Relaxed structures: LiAg2In

In LiAg2In, every In atom was replaced by Al, Cd or Sn. Each began in the structure of LiAg2In, and the atoms and the lattice relaxed within its symmetry.

LiAg2Al (Fm-3m), held on the lattice of LiAg2In, relaxed in PBE (GPAW):
{"group": "Fm-3m", "cell": {"a": 6.64}, "sites": [["Ag", "8c", 0.25, 0.25, 0.25], ["Al", "4a", 0, 0, 0], ["Li", "4b", 0, 0, 0.5]]}
